Crystal record: Ta2W2Se7S (Cm)

This crystal was derived from WS2 (P63/mmc) by replacing 87.5% of the S by Se in an ordered pattern, then making a 1 + 1 superlattice of W and Ta (100) planes ({0001} on the underlying hexagonal axes).

The geometry is from PBE+D3(BJ) (VASP, 450 eV cutoff) under symmetry constraints.

Computing times, on virtual CPUs of a shared server
Method | k-points | One run
PBE+D3(BJ) (VASP) | 9×6×9 | 3.3 min on 16 CPUs
One run is the wall time to compute the 12-atom cell from scratch, at fixed geometry with those k-points, plus any analysis of its bands, orbitals and charges, which differs between methods.

The density of states is a broadened average over interpolated bands, and can be 20% or more from the value at the Fermi level itself. The orbitals' densities at the program's own Fermi level add up to more than the PBE+D3(BJ) density of states. Two such values in three are over 10% too low, and some by half. The formation energy's elemental references include the S8 molecule.

data_Ta2W2Se7S
_symmetry_space_group_name_H-M 'Cm'
_symmetry_Int_Tables_number 8
_cell_length_a 25.908
_cell_length_b 3.335
_cell_length_c 5.788
_cell_angle_alpha 90
_cell_angle_beta 102.87
_cell_angle_gamma 90
loop_
_atom_site_label
_atom_site_fract_x
_atom_site_fract_y
_atom_site_fract_z
Se1 0.3086 0 0.9751
Se2 0.8085 0 0.4759
Se3 0.56 0 0.8947
Se4 0.0575 0 0.39
Se5 0.4402 0 0.1067
Se6 0.9404 0 0.6072
Se7 0.6937 0 0.0278
S1 0.1883 0 0.5199
Ta1 0.1269 0 0.7848
Ta2 0.627 0 0.3018
W1 0.8744 0 0.2083
W2 0.3745 0 0.7078

Property | PBE+D3(BJ)
Formation energy (eV/atom) | −0.718
Volume per atom (Å³) | 20.31
Density of states within 0.4 eV of E_F (states/eV per atom) | 0.36

It has no band gap in PBE+D3(BJ), and the states at the Fermi level are mainly Ta d.